Relaxed structures: Ba2BiTaO6

In Ba2BiTaO6, one Ta atom in 4 was replaced by Rh or Gd. All runs used one cell of 40 atoms, in which the atoms and the lattice relaxed.

Ba2BiTaO6 (R-3), relaxed in PBEsol:
{"group": "R-3", "cell": {"a": 6.072, "c": 14.59}, "sites": [["Ba", "6c", 0, 0, 0.2517], ["Bi", "3a", 0, 0, 0], ["O", "18f", 0.0309, 0.5759, 0.2451], ["Ta", "3b", 0, 0, 0.5]]}

Rh substituting for Ta in Ba2BiTaO6 (R-3), 1 in 4, spin-polarized, relaxed in PBEsol:
{"group": "R-3", "cell": {"a": 12.077, "c": 14.55}, "sites": [["Ba", "6c", 0, 0, 0.2533], ["Ba", "18f", 0.0064, 0.5044, 0.2504], ["Bi", "3a", 0, 0, 0], ["Bi", "9e", 0, 0.5, 0], ["O", "18f", 0.0087, 0.782, 0.7605], ["O", "18f", 0.0209, 0.2874, 0.7481], ["O", "18f", 0.0549, 0.1816, 0.9103], ["O", "18f", 0.0562, 0.9015, 0.4227], ["Rh", "3b", 0, 0, 0.5], ["Ta", "9d", 0, 0.5, 0.5]]}

Rh substituting for Ta in Ba2BiTaO6 (R-3), 1 in 4, spin-polarized, relaxed in r2SCAN:
{"group": "R-3", "cell": {"a": 12.127, "c": 14.681}, "sites": [["Ba", "6c", 0, 0, 0.2519], ["Ba", "18f", 0.0062, 0.504, 0.2501], ["Bi", "3a", 0, 0, 0], ["Bi", "9e", 0, 0.5, 0], ["O", "18f", 0.0089, 0.7785, 0.7604], ["O", "18f", 0.0201, 0.2838, 0.7491], ["O", "18f", 0.0585, 0.181, 0.9097], ["O", "18f", 0.061, 0.9057, 0.4233], ["Rh", "3b", 0, 0, 0.5], ["Ta", "9d", 0, 0.5, 0.5]]}

Rh substituting for Ta in Ba2BiTaO6 (R-3), 1 in 4, spin-polarized, relaxed in HSE06:
{"group": "R-3", "cell": {"a": 12.102, "c": 14.674}, "sites": [["Ba", "6c", 0, 0, 0.2506], ["Ba", "18f", 0.0067, 0.5044, 0.2505], ["Bi", "3a", 0, 0, 0], ["Bi", "9e", 0, 0.5, 0], ["O", "18f", 0.0087, 0.779, 0.7609], ["O", "18f", 0.0213, 0.2851, 0.7482], ["O", "18f", 0.0568, 0.1807, 0.9094], ["O", "18f", 0.0621, 0.9086, 0.4243], ["Rh", "3b", 0, 0, 0.5], ["Ta", "9d", 0, 0.5, 0.5]]}

Gd substituting for Ta in Ba2BiTaO6 (R-3), 1 in 4, spin-polarized, relaxed in PBEsol:
{"group": "R-3", "cell": {"a": 12.163, "c": 14.696}, "sites": [["Ba", "6c", 0, 0, 0.2535], ["Ba", "18f", 0.0061, 0.503, 0.7497], ["Bi", "3a", 0, 0, 0], ["Bi", "9e", 0, 0.5, 0], ["Gd", "3b", 0, 0, 0.5], ["O", "18f", 0.0063, 0.282, 0.7642], ["O", "18f", 0.0211, 0.7902, 0.749], ["O", "18f", 0.0438, 0.8784, 0.4147], ["O", "18f", 0.0723, 0.1825, 0.9125], ["Ta", "9d", 0, 0.5, 0.5]]}

Gd substituting for Ta in Ba2BiTaO6 (R-3), 1 in 4, spin-polarized, relaxed in r2SCAN:
{"group": "R-3", "cell": {"a": 12.218, "c": 14.813}, "sites": [["Ba", "6c", 0, 0, 0.2525], ["Ba", "18f", 0.0062, 0.5029, 0.7499], ["Bi", "3a", 0, 0, 0], ["Bi", "9e", 0, 0.5, 0], ["Gd", "3b", 0, 0, 0.5], ["O", "18f", 0.0063, 0.2784, 0.7643], ["O", "18f", 0.0211, 0.7865, 0.7492], ["O", "18f", 0.0469, 0.8802, 0.4145], ["O", "18f", 0.076, 0.1818, 0.9118], ["Ta", "9d", 0, 0.5, 0.5]]}
